SnTaS4 (P3m1)

SnTaS4 was built from SnPtS4 (P3m1; itself made from SnS2 by substitution) by replacing Pt by Ta.

r2SCAN+D3(BJ): meta-GGA DFT (VASP), gave the structure
PBE+D3(BJ): plane-wave DFT (VASP), relaxed for itself

Computing times, on virtual CPUs of a shared server
Method | k-points | One run
r2SCAN+D3(BJ) (VASP) | 12×12×4 | not given
r2SCAN+D3(BJ) (GPAW) | 12×12×4 | 3 min on 8 CPUs
PBE+D3(BJ) (VASP) | 12×12×4 | not given
r2SCAN (VASP) | 12×12×4 | not given
One run is the wall time to compute the 6-atom cell from scratch, at fixed geometry with those k-points, plus any analysis of its bands, orbitals and charges, which differs between methods.

The density of states is a broadened average over interpolated bands, and can be 20% or more from the value at the Fermi level itself. The formation energy's elemental references include the S8 molecule.

Trigonal, P3m1 (No. 156), with a = 3.517 Å, c = 11.941 Å
S 1c (2/3, 1/3, 0.7506), 1b (1/3, 2/3, 0.2472), 1a (0, 0, 0.0045), 1a (0, 0, 0.4977)
Sn 1b (1/3, 2/3, 0.6242)
Ta 1c (2/3, 1/3, 0.1259)

Method | Formation energy (eV/atom) | Volume per atom (Å³) | Density of states at E_F (states/eV per atom)
r2SCAN+D3(BJ) | −0.868 | 21.32 | 0.32
PBE+D3(BJ) | −0.785 | 20.74 | 0.32

It has no band gap in r2SCAN+D3(BJ), and the states at the Fermi level are mainly Ta d.